Relaxed structures from a DFT study of La on Si's site in HfSiO4 (I41/amd)

They can include metastable forms and reference structures, such as a clean host or a free molecule. Learned potentials proposed many of the starting structures, and made any amorphous part.

A periodic cell (Hf16LaO64Si15, charge -1), relaxed in r2SCAN:
96
Lattice="6.5812 -6.5812 5.9708 6.5812 6.5812 5.9708 -6.5812 -6.5812 5.9708" pbc="T T T"
O 1.207 -1.613 2.637
O -1.225 -1.533 2.661
Si 0.006 -1.618 3.723
Hf 3.131 1.642 3.749
O 3.287 -0.432 4.147
O 3.311 -2.863 4.154
O -0.009 -2.87 4.768
O 0.046 -0.463 4.868
Hf -0.033 -4.937 5.198
Si 3.308 -1.646 5.218
O -4.436 -5.024 5.53
O -2.071 -4.938 5.645
O 2.054 -4.947 5.63
O 4.543 -4.885 5.686
O 2.127 1.635 5.712
O 4.54 1.651 5.663
O 2.103 -1.689 6.306
O 4.524 -1.64 6.294
Hf 6.631 -1.624 6.57
Hf 6.599 4.986 6.632
Si -3.321 -4.945 6.703
Si 3.262 -4.945 6.677
O 6.974 -3.544 6.72
Hf 0.012 -1.656 6.689
O 6.687 -6.23 6.827
Si 3.344 1.64 6.751
O -0.052 -6.146 7.083
O -0.045 -3.73 7.086
O 6.601 0.444 7.124
O 6.607 2.865 7.127
O -3.369 -3.705 7.744
O -3.356 -6.156 7.778
O 3.345 -6.141 7.777
O 3.329 -3.755 7.798
O 3.35 0.411 7.811
O 3.333 2.858 7.821
Hf -3.323 -8.218 8.197
Hf 3.285 -8.247 8.195
Si -0.15 -4.938 8.169
La 5.944 -4.706 8.195
Hf 3.289 -1.645 8.199
Si 6.599 1.656 8.205
O -1.242 -8.139 8.537
O 1.215 -8.107 8.556
O 5.393 -1.854 8.586
O 1.232 -1.762 8.58
O -1.224 -1.707 8.559
O 7.813 -1.64 8.625
O -1.34 -4.925 9.25
O 1.054 -4.936 9.262
O 5.367 1.647 9.273
O 7.773 1.636 9.327
O 7.74 -4.962 9.502
Si -0.022 -8.148 9.6
Si -0.005 -1.704 9.628
Hf 3.045 -4.972 9.688
Si 6.597 -1.676 9.685
Hf 3.306 1.629 9.703
Hf 9.859 1.65 9.71
O 3.299 -9.45 10.116
O 3.18 -7.042 10.056
O 4.937 -5.053 10.09
O 3.218 -2.886 10.086
O 9.86 -2.858 10.101
O 3.349 -0.472 10.078
O 9.925 -0.417 10.143
O -0.059 -9.401 10.573
O -0.002 -0.452 10.615
O -0.011 -6.961 10.725
O -0.011 -2.889 10.745
O 6.535 -0.438 10.735
O 6.59 -2.87 10.793
Hf 0.095 -11.512 11.086
Si 3.297 -8.209 11.167
Hf -0.053 -4.914 11.208
Si 3.289 -1.684 11.167
Si 9.886 -1.653 11.185
Hf 6.606 -4.965 11.353
O 2.207 -4.951 11.603
O 4.518 -8.181 12.235
O 2.107 -8.115 12.25
O 2.077 -1.664 12.237
O 4.496 -1.708 12.248
O 11.091 -1.686 12.271
O 8.665 -1.615 12.253
O 4.831 -4.89 12.401
Hf 6.578 -1.651 12.648
Si 3.321 -4.928 12.812
O 6.783 -6.215 13.187
O 6.807 -3.657 13.18
O 3.137 -6.157 13.864
O 3.092 -3.701 13.856
Hf 3.274 -8.226 14.167
Si 6.582 -4.93 14.165
O 5.35 -4.933 15.223
O 7.822 -4.939 15.245

A periodic cell (Hf16LaO64Si15, charge +1), relaxed in r2SCAN:
96
Lattice="6.5812 -6.5812 5.9708 6.5812 6.5812 5.9708 -6.5812 -6.5812 5.9708" pbc="T T T"
O -1.232 -1.641 2.637
O 1.202 -1.446 2.661
Hf 3.687 1.642 3.627
Si -0.03 -1.605 3.723
O 3.253 -2.825 4.123
O 3.378 -0.387 4.115
O 1.722 1.66 4.494
O 0.005 -2.85 4.769
O -0.051 -0.415 4.848
Hf 0.017 -4.937 5.173
Si 3.284 -1.605 5.196
O -2.054 -4.941 5.614
O 2.065 -4.935 5.648
O 4.442 -4.949 5.563
O 4.47 1.645 5.591
O -4.536 -4.928 5.675
O 1.886 1.563 5.962
O 2.062 -1.592 6.264
O 4.485 -1.598 6.277
Hf 6.542 -1.664 6.619
Hf 6.546 4.962 6.626
Si -3.259 -4.938 6.655
Si 3.309 -4.939 6.713
Hf -0.005 -1.661 6.688
Si 3.377 1.639 6.768
O 6.444 -6.227 6.867
O 6.406 -3.635 6.856
O 0.062 -6.149 7.07
O 0.058 -3.727 7.07
O 6.57 0.431 7.125
O 6.567 2.862 7.126
O 3.339 -6.159 7.778
O -3.337 -6.114 7.798
O -3.327 -3.762 7.799
O 3.347 -3.717 7.776
O 3.327 0.423 7.807
O 3.322 2.864 7.795
Si 0.199 -4.938 8.13
Hf -3.302 -8.249 8.196
Hf 3.297 -8.207 8.188
Hf 3.296 -1.671 8.192
Si 6.548 1.647 8.2
La 7.275 -4.904 8.321
O 1.217 -8.168 8.557
O -1.231 -8.135 8.566
O 7.781 -1.869 8.629
O -1.232 -1.742 8.567
O 1.216 -1.704 8.562
O 5.348 -1.643 8.608
O -1.009 -4.94 9.228
O 1.349 -4.934 9.243
O 5.333 1.645 9.275
O 7.76 1.647 9.291
O 5.401 -4.944 9.538
Si -0.002 -8.174 9.63
Si -0.005 -1.698 9.633
Hf 3.394 -4.938 9.711
Si 6.549 -1.688 9.693
Hf 3.263 1.643 9.692
Hf 9.822 1.643 9.741
O 3.258 -9.452 10.105
O 3.286 -7.011 10.115
O 3.292 -2.863 10.114
O 9.972 -2.906 10.086
O 9.828 -0.47 10.09
O 3.253 -0.422 10.112
O -0.008 -9.415 10.638
O -0.016 -0.455 10.64
O 0 -6.973 10.735
O -0.001 -2.898 10.738
O 6.596 -0.443 10.737
O 6.519 -2.881 10.815
Hf -0.095 -11.518 11.143
Si 3.268 -8.234 11.181
Hf 0.073 -4.933 11.209
Si 9.869 -1.688 11.165
Si 3.27 -1.643 11.183
Hf 6.307 -4.942 11.397
O 2.021 -4.935 11.623
O 4.369 -4.938 11.733
O 8.645 -1.716 12.23
O 11.069 -1.681 12.249
O 4.48 -8.252 12.268
O 2.061 -8.225 12.271
O 2.061 -1.657 12.271
O 4.482 -1.621 12.269
Hf 6.578 -1.635 12.654
Si 3.147 -4.937 12.767
O 6.445 -6.178 13.18
O 6.467 -3.704 13.171
O 3.18 -6.164 13.809
O 3.185 -3.712 13.81
Hf 3.282 -8.208 14.169
Si 6.523 -4.938 14.228
O 7.783 -4.94 15.236
O 5.291 -4.932 15.263

A periodic cell (Hf16LaO64Si15, charge +3, atomic moments summing to 1.8 μB), relaxed in r2SCAN:
96
Lattice="6.5812 -6.5812 5.9708 6.5812 6.5812 5.9708 -6.5812 -6.5812 5.9708" pbc="T T T"
O 1.183 -1.573 2.636
O -1.222 -1.718 2.653
Si -0.014 -1.656 3.748
O 1.423 1.131 3.681
Hf 3.49 1.557 3.879
O 3.267 -2.897 4.124
O 3.347 -0.48 4.159
O 0.019 -2.889 4.799
O -0.083 -0.475 4.874
Hf 0.015 -4.927 5.22
Si 3.248 -1.695 5.22
O 4.479 -5.045 5.568
O -2.148 -4.939 5.593
O 2.059 -4.928 5.621
O 4.601 1.629 5.688
O 2.159 1.666 5.774
O -4.737 -4.961 5.968
O 2.046 -1.675 6.315
O 4.466 -1.598 6.276
Hf 6.499 -1.47 6.551
Si -3.277 -4.997 6.735
Si 3.283 -4.969 6.688
O 6.1 -3.554 6.746
Hf -0.012 -1.658 6.748
Si 3.393 1.639 6.786
Hf 6.563 4.827 6.754
O -0.013 -6.121 7.109
O -0.016 -3.701 7.12
O 6.629 0.482 7.091
O 6.631 2.864 7.131
O -3.2 -6.185 7.825
O 3.184 -6.173 7.779
O -3.304 -3.76 7.833
O 3.349 -3.753 7.777
O 3.365 0.417 7.842
O 3.399 2.857 7.843
O 5.77 -5.912 7.925
Hf -3.289 -8.254 8.189
Hf 3.277 -8.234 8.2
Si 0.025 -4.911 8.186
La 7.429 -4.087 8.228
Hf 3.272 -1.663 8.216
Si 6.617 1.645 8.214
O 1.216 -8.134 8.549
O -1.219 -8.163 8.552
O 7.772 -1.655 8.574
O 5.35 -1.583 8.58
O -1.203 -1.579 8.675
O 1.21 -1.584 8.67
O 5.376 -5.294 9.054
O -1.146 -4.895 9.305
O 1.234 -4.896 9.271
O 5.406 1.624 9.288
O 7.822 1.617 9.281
Si 0.001 -8.122 9.605
Hf 3.231 -4.97 9.656
Si 6.538 -1.617 9.674
Hf 3.354 1.629 9.669
Hf 9.862 1.621 9.668
Si 0.011 -1.549 9.77
O 3.239 -9.484 10.131
O 3.28 -7.042 10.115
O 3.292 -2.874 10.082
O 9.847 -2.909 10.106
O 9.843 -0.463 10.083
O 3.249 -0.418 10.148
O 6.605 -3.038 10.502
O 0.029 -9.353 10.622
O -0.009 -6.925 10.711
O 0.011 -2.812 10.808
O 6.58 -0.478 10.804
O -0.01 -0.367 10.932
Hf -0.079 -11.379 11.027
Si 3.265 -8.264 11.199
Hf 0.086 -4.868 11.177
Si 3.278 -1.668 11.186
Si 9.856 -1.678 11.18
Hf 6.694 -5.022 11.317
O 4.571 -4.944 11.502
O 2.127 -4.935 11.576
O 4.525 -1.699 12.227
O 8.634 -1.702 12.243
O 2.035 -8.275 12.273
O 4.483 -8.269 12.297
O 2.07 -1.659 12.291
O 11.079 -1.653 12.268
Si 3.374 -4.933 12.628
Hf 6.58 -1.604 12.68
O 6.629 -6.139 13.129
O 6.625 -3.696 13.067
O 3.347 -6.152 13.716
O 3.335 -3.734 13.726
Hf 3.349 -8.179 14.177
Si 6.635 -4.892 14.165
O 5.385 -4.896 15.203
O 7.83 -4.901 15.272

A periodic cell (Hf16LaO64Si15, atomic moments summing to 0.9 μB), relaxed in r2SCAN:
96
Lattice="6.5812 -6.5812 5.9708 6.5812 6.5812 5.9708 -6.5812 -6.5812 5.9708" pbc="T T T"
O 1.212 -1.621 2.636
O -1.222 -1.507 2.664
Si 0.011 -1.613 3.724
Hf 3.149 1.643 3.751
O 3.308 -2.864 4.147
O 3.286 -0.429 4.151
O -0.011 -2.865 4.768
O 0.054 -0.456 4.871
Hf -0.027 -4.935 5.192
Si 3.306 -1.649 5.217
O -4.44 -5.001 5.538
O -2.071 -4.937 5.647
O 2.053 -4.945 5.629
O 4.539 -4.889 5.689
O 2.139 1.643 5.74
O 4.531 1.65 5.657
O 2.101 -1.681 6.308
O 4.522 -1.645 6.295
Hf 6.621 -1.601 6.588
Hf 6.597 4.991 6.639
Si -3.32 -4.944 6.707
Si 3.257 -4.942 6.679
Hf 0.004 -1.663 6.686
O 6.685 -6.209 6.841
O 6.929 -3.567 6.751
Si 3.362 1.644 6.77
O -0.059 -6.148 7.08
O -0.053 -3.729 7.081
O 6.584 0.447 7.128
O 6.588 2.874 7.128
O -3.353 -6.154 7.782
O 3.336 -6.129 7.796
O 3.323 -3.755 7.809
O -3.367 -3.711 7.758
O 3.364 0.413 7.822
O 3.35 2.864 7.831
Hf -3.318 -8.208 8.198
Hf 3.291 -8.242 8.198
Si -0.164 -4.938 8.155
La 5.937 -4.697 8.213
Hf 3.287 -1.64 8.199
Si 6.597 1.664 8.205
O -1.237 -8.15 8.549
O 1.215 -8.128 8.56
O 5.392 -1.859 8.592
O -1.225 -1.707 8.561
O 1.228 -1.748 8.578
O 7.807 -1.635 8.614
O 1.051 -4.935 9.24
O -1.337 -4.926 9.253
O 5.378 1.65 9.284
O 7.789 1.645 9.307
O 7.746 -4.958 9.518
Si -0.017 -8.161 9.614
Si -0.007 -1.701 9.63
Hf 2.986 -4.961 9.681
Si 6.599 -1.674 9.689
Hf 3.326 1.635 9.72
Hf 9.867 1.65 9.708
O 3.306 -9.432 10.109
O 3.18 -7.009 10.083
O 4.971 -5.05 10.1
O 3.221 -2.904 10.104
O 9.858 -2.858 10.106
O 3.343 -0.478 10.081
O 9.913 -0.416 10.133
O -0.035 -9.411 10.599
O 0 -0.452 10.623
O -0.011 -6.964 10.73
O -0.012 -2.888 10.745
O 6.541 -0.436 10.736
O 6.598 -2.872 10.795
Hf 0.09 -11.53 11.094
Si 3.292 -8.204 11.172
Hf -0.079 -4.911 11.202
Si 3.289 -1.685 11.173
Si 9.882 -1.647 11.186
Hf 6.693 -4.962 11.35
O 2.115 -4.947 11.596
O 4.699 -4.908 12.113
O 4.511 -8.18 12.241
O 2.076 -1.667 12.242
O 2.095 -8.142 12.252
O 4.498 -1.701 12.251
O 11.089 -1.669 12.272
O 8.663 -1.622 12.26
Hf 6.573 -1.641 12.652
Si 3.244 -4.934 12.775
O 6.709 -6.191 13.173
O 6.709 -3.688 13.165
O 3.173 -6.156 13.831
O 3.153 -3.708 13.825
Hf 3.277 -8.238 14.169
Si 6.611 -4.936 14.195
O 5.356 -4.939 15.217
O 7.844 -4.941 15.246

A periodic cell (Hf16LaO64Si15, charge +2, atomic moments summing to 0.9 μB), relaxed in r2SCAN:
96
Lattice="6.5812 -6.5812 5.9708 6.5812 6.5812 5.9708 -6.5812 -6.5812 5.9708" pbc="T T T"
O -1.225 -1.639 2.625
O 1.199 -1.476 2.67
Hf 3.688 1.619 3.628
Si -0.039 -1.616 3.732
O 3.267 -2.853 4.127
O 3.416 -0.426 4.097
O 1.736 1.469 4.532
O -0.009 -2.867 4.771
O -0.089 -0.44 4.864
Hf 0.016 -4.944 5.186
Si 3.293 -1.628 5.192
O -2.062 -4.963 5.623
O 4.46 -4.981 5.562
O 2.072 -4.942 5.644
O 4.472 1.616 5.595
O -4.548 -4.895 5.673
O 2.063 -1.595 6.254
O 4.493 -1.602 6.279
Hf 6.546 -1.573 6.634
Si -3.273 -4.943 6.659
Si 3.316 -4.945 6.706
Hf -0.007 -1.673 6.689
Hf 6.556 4.924 6.671
O 6.33 -3.607 6.801
Si 3.365 1.662 6.761
O 6.509 -6.203 6.874
O 0.067 -6.157 7.079
O 0.06 -3.73 7.076
O 6.578 0.448 7.127
O 6.566 2.861 7.131
O 3.338 -6.155 7.784
O -3.383 -6.113 7.807
O -3.326 -3.764 7.806
O 3.356 -3.718 7.768
O 3.278 0.425 7.771
O 3.334 2.868 7.811
Si 0.197 -4.942 8.132
Hf -3.299 -8.259 8.196
Hf 3.295 -8.199 8.196
Hf 3.286 -1.665 8.189
Si 6.55 1.655 8.214
La 7.233 -4.755 8.315
O 1.214 -8.189 8.577
O -1.228 -8.14 8.567
O 7.757 -1.886 8.597
O -1.232 -1.716 8.589
O 1.211 -1.692 8.578
O 5.347 -1.625 8.601
O -1.008 -4.943 9.234
O 1.346 -4.931 9.248
O 5.332 1.63 9.278
O 7.761 1.642 9.298
O 5.416 -4.997 9.506
Si -0.011 -8.177 9.639
Hf 3.38 -4.941 9.7
Si -0.005 -1.69 9.654
Si 6.544 -1.688 9.691
Hf 3.27 1.648 9.695
Hf 9.823 1.628 9.737
O 3.273 -9.451 10.111
O 3.282 -7.011 10.119
O 3.301 -2.865 10.108
O 9.923 -2.934 10.097
O 9.819 -0.491 10.082
O 3.242 -0.42 10.106
O -0.016 -9.426 10.656
O 0 -6.976 10.747
O 6.602 -0.46 10.744
O -0.008 -0.45 10.688
O -0.005 -2.89 10.754
O 6.545 -2.92 10.766
Hf -0.076 -11.531 11.104
Si 3.27 -8.234 11.186
Hf 0.074 -4.921 11.2
Si 9.861 -1.701 11.172
Si 3.269 -1.644 11.18
Hf 6.316 -4.958 11.398
O 2.023 -4.932 11.62
O 4.376 -4.948 11.712
O 8.494 -4.61 11.874
O 11.079 -1.68 12.243
O 4.474 -8.251 12.285
O 2.051 -8.232 12.266
O 2.06 -1.669 12.271
O 8.648 -1.695 12.251
O 4.487 -1.621 12.261
Hf 6.58 -1.637 12.659
Si 3.158 -4.942 12.757
O 6.525 -6.164 13.151
O 6.43 -3.696 13.169
O 3.181 -6.171 13.8
O 3.197 -3.724 13.808
Hf 3.289 -8.215 14.171
Si 6.534 -4.933 14.212
O 7.779 -4.922 15.239
O 5.305 -4.972 15.253

A periodic cell (Hf16LaO64Si15, atomic moments summing to 0.9 μB), relaxed in r2SCAN:
96
Lattice="6.5812 -6.5812 5.9708 6.5812 6.5812 5.9708 -6.5812 -6.5812 5.9708" pbc="T T T"
O -1.215 -1.675 2.641
O 1.185 -1.53 2.581
Si -0.004 -1.658 3.711
Hf 3.487 1.678 3.849
O 3.254 -2.825 4.101
O 3.299 -0.399 4.146
O 0.076 -0.399 4.745
O 0.037 -2.862 4.785
Hf 0.022 -4.947 5.211
Si 3.298 -1.631 5.208
O 4.454 -4.85 5.531
O -2.065 -4.954 5.637
O -4.536 -5.017 5.696
O 2.071 -4.945 5.651
O 4.573 1.643 5.678
O 2.1 1.583 5.827
O 2.095 -1.639 6.289
O 4.523 -1.647 6.266
Hf 6.551 4.77 6.571
O 6.105 -6.384 6.672
Si -3.264 -4.929 6.713
Si 3.324 -4.933 6.7
Hf 6.59 -1.752 6.669
Hf 0.029 -1.651 6.686
Si 3.366 1.625 6.789
O 6.558 -3.723 6.868
O 0.023 -6.146 7.094
O 0.028 -3.725 7.1
O 6.615 0.377 7.137
O 6.615 2.798 7.129
O 3.375 -6.17 7.749
O -3.371 -6.12 7.842
O -3.273 -3.72 7.789
O 3.345 -3.734 7.794
O 3.402 0.4 7.845
O 3.364 2.849 7.849
Hf -3.275 -8.238 8.197
Hf 3.302 -8.232 8.199
La 7.149 -5.453 8.191
Si 0.086 -4.938 8.181
Hf 3.331 -1.682 8.197
Si 6.59 1.582 8.212
O -1.22 -8.154 8.586
O 1.229 -8.179 8.568
O -1.197 -1.708 8.552
O 1.252 -1.737 8.555
O 5.387 -1.692 8.601
O 7.824 -1.725 8.649
O -1.131 -4.96 9.265
O 1.287 -4.967 9.259
O 5.38 1.633 9.297
O 7.799 1.632 9.3
O 5.39 -4.918 9.518
Si 0.014 -8.191 9.638
Si 0.028 -1.713 9.611
Hf 3.42 -4.939 9.725
Si 6.584 -1.672 9.696
Hf 3.305 1.622 9.709
Hf 9.856 1.65 9.704
O 8.058 -4.482 9.766
O 3.271 -9.467 10.133
O 3.304 -7.026 10.096
O 3.304 -2.871 10.128
O 10.005 -2.844 10.101
O 3.295 -0.442 10.11
O 9.892 -0.425 10.122
O 0.005 -9.441 10.637
O 0.062 -0.464 10.601
O 0.011 -2.924 10.717
O 6.588 -0.416 10.743
O 0.024 -7.018 10.755
O 6.503 -2.805 10.862
Hf -0.062 -11.488 11.077
Si 3.299 -8.231 11.184
Hf 0.09 -5.008 11.187
Si 9.882 -1.651 11.182
Si 3.285 -1.648 11.188
Hf 6.554 -4.876 11.291
O 2.091 -4.952 11.613
O 4.509 -4.939 11.721
O 4.535 -8.215 12.237
O 8.657 -1.66 12.243
O 2.094 -8.227 12.271
O 11.075 -1.766 12.264
O 2.055 -1.645 12.254
O 4.478 -1.607 12.294
Si 3.263 -4.945 12.727
Hf 6.582 -1.625 12.655
O 6.58 -6.173 13.11
O 6.578 -3.694 13.14
O 3.253 -6.16 13.796
O 3.234 -3.71 13.779
Hf 3.301 -8.229 14.168
Si 6.597 -4.946 14.169
O 5.348 -4.935 15.203
O 7.823 -4.94 15.23

A periodic cell (Hf16LaO64Si15, charge -1), relaxed in r2SCAN:
96
Lattice="6.5812 -6.5812 5.9708 6.5812 6.5812 5.9708 -6.5812 -6.5812 5.9708" pbc="T T T"
O -1.199 -1.606 2.631
O 1.241 -1.594 2.702
Si -0.011 -1.639 3.734
O 1.455 1.096 3.835
Hf 3.393 1.57 3.932
O 3.461 -0.497 4.122
O 3.306 -2.902 4.178
O -0.01 -2.899 4.776
O -0.156 -0.526 4.91
Hf 0.007 -4.941 5.219
Si 3.279 -1.661 5.22
O 4.416 -5.084 5.526
O -2.077 -4.931 5.644
O -4.543 -4.856 5.709
O 2.045 -4.949 5.665
O 4.573 1.625 5.712
O 2.131 1.792 5.864
O 2.035 -1.634 6.257
O 4.441 -1.486 6.322
Hf 6.506 -1.565 6.529
O 6.042 -3.494 6.644
Si -3.27 -4.961 6.728
Si 3.305 -4.948 6.707
Hf -0.025 -1.684 6.705
Hf 6.581 5.055 6.676
Si 3.377 1.681 6.829
O 6.556 -6.148 6.893
O -0.006 -6.153 7.108
O -0.011 -3.74 7.112
O 6.601 0.458 7.127
O 6.603 2.895 7.146
O 3.345 -3.698 7.74
O -3.296 -6.185 7.778
O 3.345 -6.14 7.806
O -3.379 -3.77 7.852
O 3.326 0.447 7.874
O 3.436 2.895 7.889
Hf -3.284 -8.237 8.206
Hf 3.328 -8.194 8.207
Si 0.04 -4.948 8.206
La 7.194 -4.399 8.187
Hf 3.284 -1.643 8.206
Si 6.577 1.674 8.206
O -1.195 -8.188 8.537
O 1.254 -8.107 8.536
O 7.746 -1.776 8.556
O -1.236 -1.708 8.601
O 1.213 -1.702 8.578
O 5.33 -1.63 8.64
O -1.176 -4.933 9.287
O 1.261 -4.92 9.266
O 5.372 1.624 9.304
O 7.786 1.635 9.299
O 5.396 -4.942 9.506
Si 0.033 -8.152 9.591
Hf 3.436 -4.936 9.727
Si 0.001 -1.679 9.655
Si 6.559 -1.644 9.683
Hf 9.838 1.617 9.703
Hf 3.287 1.661 9.734
O 3.286 -9.433 10.123
O 3.298 -7.009 10.138
O 3.281 -2.856 10.099
O 9.864 -2.898 10.119
O 9.809 -0.482 10.072
O 3.247 -0.415 10.15
O 0.108 -9.402 10.559
O -0.009 -6.957 10.708
O 6.661 -2.9 10.72
O -0.002 -0.429 10.651
O 0.009 -2.86 10.764
O 6.609 -0.442 10.762
Hf -0.101 -11.506 11.111
Si 3.268 -8.231 11.201
Hf 0.072 -4.881 11.19
Si 3.282 -1.656 11.191
Si 9.869 -1.672 11.182
Hf 6.601 -5.032 11.268
O 2.087 -4.927 11.616
O 4.514 -4.954 11.723
O 4.524 -1.677 12.233
O 11.093 -1.649 12.24
O 4.456 -8.286 12.312
O 2.04 -8.24 12.262
O 2.083 -1.669 12.285
O 8.672 -1.653 12.268
Hf 6.602 -1.656 12.648
Si 3.267 -4.942 12.724
O 6.597 -6.184 13.144
O 6.582 -3.706 13.116
O 3.229 -6.177 13.779
O 3.252 -3.728 13.8
Hf 3.285 -8.237 14.177
Si 6.596 -4.93 14.176
O 5.338 -4.942 15.206
O 7.816 -4.929 15.243
